Computed properties of InAl2B2BiSb4 (Imm2)

This crystal was modelled from InAl2B2Sb5 (Imm2; itself made from GaAl4Sb5 by substitution) by replacing 20% of the Sb by As in an ordered pattern, then replacing As by Bi.

How was it computed?
Structure relaxed by r2SCAN in the program VASP. Relaxed separately: PBEsol (VASP) and the machine-learned potential MACE-MPA-0.

Computing times, on virtual CPUs of a shared Intel Xeon server
Method | k-points | One run
r2SCAN (VASP) | 7×7×7 | 4.3 min on 4 CPUs
PBEsol (VASP) | 7×7×7 | 3.7 min on 2 CPUs
LAK (VASP) | 7×7×7 | 13 min on 2 CPUs
M06-SX (VASP) | 4×4×4 | 18 min on 16 CPUs
HSE06 (VASP) | 8×8×8 | 2 h on 16 CPUs
MACE-MPA-0 | n/a | under 1 s on 1 CPU
One run is the wall time to compute the 10-atom cell from scratch, at fixed geometry with those k-points, plus any analysis of its bands, orbitals and charges, which differs between methods. HSE06 (VASP) takes its exact exchange from every second k-point along each axis.

The density of states is a broadened average over interpolated bands, and can be 20% or more from the value at the Fermi level itself.

Where are the atoms?
The crystal is orthorhombic, Imm2 (No. 44), with a = 4.124 Å, b = 21.447 Å, c = 5.836 Å. Its sites are B 4d (0, 0.2107, 0.012); Al 4d (0, 0.3843, 0.000); In 2a (0, 0, 0.013); Bi 2b (0, 1/2, 0.182); Sb 4d (0, 0.1195, 0.223), 4d (0, 0.2879, 0.292).

What is known of its stability?
At 0 K, MACE-MPA-0 finds a vibration that is very soft or unstable. In r2SCAN it is unstable against its elements.

What does the calculation predict?
Formation energy (eV/atom): r2SCAN gives 0.185, PBEsol gives 0.270, MACE-MPA-0 gives 0.225
Volume per atom (Å³): r2SCAN gives 25.81, PBEsol gives 25.13, MACE-MPA-0 gives 25.88
Bulk modulus (GPa): MACE-MPA-0 gives 54
Density of states at E_F (states/eV per atom): r2SCAN gives 0.07, PBEsol gives 0.13

It has no band gap in r2SCAN.